Relaxed structures: WMoSe2Te2

In WMoSe2Te2, every Mo atom was replaced by Ti, V or Hf. Each began in the structure of WMoSe2Te2, and the atoms and the lattice relaxed within its symmetry.

WHfSe2Te2 (P-6m2), held on the lattice of WMoSe2Te2, relaxed in rev-vdW-DF2 (VASP):
{"group": "P-6m2", "cell": {"a": 3.412, "c": 13.621}, "sites": [["Hf", "1a", 0, 0, 0], ["Se", "2g", 0, 0, 0.3795], ["Te", "2h", "1/3", "2/3", 0.1543], ["W", "1d", "1/3", "2/3", 0.5]]}
